Relaxed structures: HfTi3N4

In HfTi3N4, every Ti atom was replaced by V, Nb or Mo. Each began in the structure of HfTi3N4, and the atoms and the lattice relaxed within its symmetry.

HfTi3N4 (I4/mmm), relaxed in BEEF-vdW (VASP):
{"group": "I4/mmm", "cell": {"a": 4.348, "c": 8.669}, "sites": [["Hf", "2a", 0, 0, 0], ["N", "4c", 0, 0.5, 0], ["N", "4e", 0, 0, 0.2528], ["Ti", "2b", 0, 0, 0.5], ["Ti", "4d", 0, 0.5, 0.25]]}

HfTi3N4 (I4/mmm), relaxed in r2SCAN+D3(BJ) (our DFT code):
{"group": "I4/mmm", "cell": {"a": 4.311, "c": 8.591}, "sites": [["Hf", "2a", 0, 0, 0], ["N", "4c", 0, 0.5, 0], ["N", "4e", 0, 0, 0.2535], ["Ti", "2b", 0, 0, 0.5], ["Ti", "4d", 0, 0.5, 0.25]]}

HfTi3N4 (I4/mmm), relaxed in HSE06 (our DFT code):
{"group": "I4/mmm", "cell": {"a": 4.306, "c": 8.594}, "sites": [["Hf", "2a", 0, 0, 0], ["N", "4c", 0, 0.5, 0], ["N", "4e", 0, 0, 0.2541], ["Ti", "2b", 0, 0, 0.5], ["Ti", "4d", 0, 0.5, 0.25]]}

HfV3N4 (I4/mmm), unstable to distortion according to a learned potential, relaxed in PBEsol (our DFT code):
{"group": "I4/mmm", "cell": {"a": 4.221, "c": 8.358}, "sites": [["Hf", "2a", 0, 0, 0], ["N", "4c", 0, 0.5, 0], ["N", "4e", 0, 0, 0.2575], ["V", "2b", 0, 0, 0.5], ["V", "4d", 0, 0.5, 0.25]]}

HfV3N4 (I4/mmm), unstable to distortion according to a learned potential, relaxed in BEEF-vdW (VASP):
{"group": "I4/mmm", "cell": {"a": 4.271, "c": 8.464}, "sites": [["Hf", "2a", 0, 0, 0], ["N", "4c", 0, 0.5, 0], ["N", "4e", 0, 0, 0.2564], ["V", "2b", 0, 0, 0.5], ["V", "4d", 0, 0.5, 0.25]]}

HfV3N4 (I4/mmm), unstable to distortion according to a learned potential, relaxed in r2SCAN+D3(BJ) (our DFT code):
{"group": "I4/mmm", "cell": {"a": 4.232, "c": 8.381}, "sites": [["Hf", "2a", 0, 0, 0], ["N", "4c", 0, 0.5, 0], ["N", "4e", 0, 0, 0.257], ["V", "2b", 0, 0, 0.5], ["V", "4d", 0, 0.5, 0.25]]}

HfV3N4 (I4/mmm), unstable to distortion according to a learned potential, relaxed in HSE06 (our DFT code):
{"group": "I4/mmm", "cell": {"a": 4.238, "c": 8.326}, "sites": [["Hf", "2a", 0, 0, 0], ["N", "4c", 0, 0.5, 0], ["N", "4e", 0, 0, 0.259], ["V", "2b", 0, 0, 0.5], ["V", "4d", 0, 0.5, 0.25]]}

HfNb3N4 (I4/mmm), unstable to distortion according to a learned potential, relaxed in PBEsol (our DFT code):
{"group": "I4/mmm", "cell": {"a": 4.409, "c": 8.829}, "sites": [["Hf", "2a", 0, 0, 0], ["N", "4c", 0, 0.5, 0], ["N", "4e", 0, 0, 0.2499], ["Nb", "2b", 0, 0, 0.5], ["Nb", "4d", 0, 0.5, 0.25]]}

HfNb3N4 (I4/mmm), unstable to distortion according to a learned potential, relaxed in BEEF-vdW (VASP):
{"group": "I4/mmm", "cell": {"a": 4.455, "c": 8.923}, "sites": [["Hf", "2a", 0, 0, 0], ["N", "4c", 0, 0.5, 0], ["N", "4e", 0, 0, 0.2488], ["Nb", "2b", 0, 0, 0.5], ["Nb", "4d", 0, 0.5, 0.25]]}

HfNb3N4 (I4/mmm), unstable to distortion according to a learned potential, relaxed in r2SCAN+D3(BJ) (our DFT code):
{"group": "I4/mmm", "cell": {"a": 4.424, "c": 8.857}, "sites": [["Hf", "2a", 0, 0, 0], ["N", "4c", 0, 0.5, 0], ["N", "4e", 0, 0, 0.2491], ["Nb", "2b", 0, 0, 0.5], ["Nb", "4d", 0, 0.5, 0.25]]}

HfNb3N4 (I4/mmm), unstable to distortion according to a learned potential, relaxed in HSE06 (our DFT code):
{"group": "I4/mmm", "cell": {"a": 4.412, "c": 8.849}, "sites": [["Hf", "2a", 0, 0, 0], ["N", "4c", 0, 0.5, 0], ["N", "4e", 0, 0, 0.2497], ["Nb", "2b", 0, 0, 0.5], ["Nb", "4d", 0, 0.5, 0.25]]}

HfMo3N4 (I4/mmm), unstable to distortion according to a learned potential, relaxed in PBEsol (our DFT code):
{"group": "I4/mmm", "cell": {"a": 4.359, "c": 8.639}, "sites": [["Hf", "2a", 0, 0, 0], ["Mo", "2b", 0, 0, 0.5], ["Mo", "4d", 0, 0.5, 0.25], ["N", "4c", 0, 0.5, 0], ["N", "4e", 0, 0, 0.2538]]}

HfMo3N4 (I4/mmm), unstable to distortion according to a learned potential, relaxed in BEEF-vdW (VASP):
{"group": "I4/mmm", "cell": {"a": 4.412, "c": 8.741}, "sites": [["Hf", "2a", 0, 0, 0], ["Mo", "2b", 0, 0, 0.5], ["Mo", "4d", 0, 0.5, 0.25], ["N", "4c", 0, 0.5, 0], ["N", "4e", 0, 0, 0.2526]]}

HfMo3N4 (I4/mmm), unstable to distortion according to a learned potential, relaxed in r2SCAN+D3(BJ) (our DFT code):
{"group": "I4/mmm", "cell": {"a": 4.375, "c": 8.67}, "sites": [["Hf", "2a", 0, 0, 0], ["Mo", "2b", 0, 0, 0.5], ["Mo", "4d", 0, 0.5, 0.25], ["N", "4c", 0, 0.5, 0], ["N", "4e", 0, 0, 0.2531]]}

HfMo3N4 (I4/mmm), unstable to distortion according to a learned potential, relaxed in HSE06 (our DFT code):
{"group": "I4/mmm", "cell": {"a": 4.367, "c": 8.634}, "sites": [["Hf", "2a", 0, 0, 0], ["Mo", "2b", 0, 0, 0.5], ["Mo", "4d", 0, 0.5, 0.25], ["N", "4c", 0, 0.5, 0], ["N", "4e", 0, 0, 0.2548]]}

HfMo3N4 (I4/mmm), held on the lattice of HfTi3N4, relaxed in r2SCAN (our DFT code):
{"group": "I4/mmm", "cell": {"a": 4.328, "c": 8.626}, "sites": [["Hf", "2a", 0, 0, 0], ["Mo", "2b", 0, 0, 0.5], ["Mo", "4d", 0, 0.5, 0.25], ["N", "4c", 0, 0.5, 0], ["N", "4e", 0, 0, 0.2532]]}

HfMo3N4 (I4/mmm), held on the lattice of HfTi3N4, relaxed in PBEsol (our DFT code):
{"group": "I4/mmm", "cell": {"a": 4.301, "c": 8.567}, "sites": [["Hf", "2a", 0, 0, 0], ["Mo", "2b", 0, 0, 0.5], ["Mo", "4d", 0, 0.5, 0.25], ["N", "4c", 0, 0.5, 0], ["N", "4e", 0, 0, 0.2538]]}

HfMo3N4 (I4/mmm), held on the lattice of HfTi3N4, relaxed in BEEF-vdW (VASP):
{"group": "I4/mmm", "cell": {"a": 4.348, "c": 8.669}, "sites": [["Hf", "2a", 0, 0, 0], ["Mo", "2b", 0, 0, 0.5], ["Mo", "4d", 0, 0.5, 0.25], ["N", "4c", 0, 0.5, 0], ["N", "4e", 0, 0, 0.2526]]}

HfMo3N4 (I4/mmm), held on the lattice of HfTi3N4, relaxed in r2SCAN+D3(BJ) (our DFT code):
{"group": "I4/mmm", "cell": {"a": 4.311, "c": 8.591}, "sites": [["Hf", "2a", 0, 0, 0], ["Mo", "2b", 0, 0, 0.5], ["Mo", "4d", 0, 0.5, 0.25], ["N", "4c", 0, 0.5, 0], ["N", "4e", 0, 0, 0.2531]]}

HfMo3N4 (I4/mmm), held on the lattice of HfTi3N4, relaxed in HSE06 (our DFT code):
{"group": "I4/mmm", "cell": {"a": 4.306, "c": 8.594}, "sites": [["Hf", "2a", 0, 0, 0], ["Mo", "2b", 0, 0, 0.5], ["Mo", "4d", 0, 0.5, 0.25], ["N", "4c", 0, 0.5, 0], ["N", "4e", 0, 0, 0.2546]]}
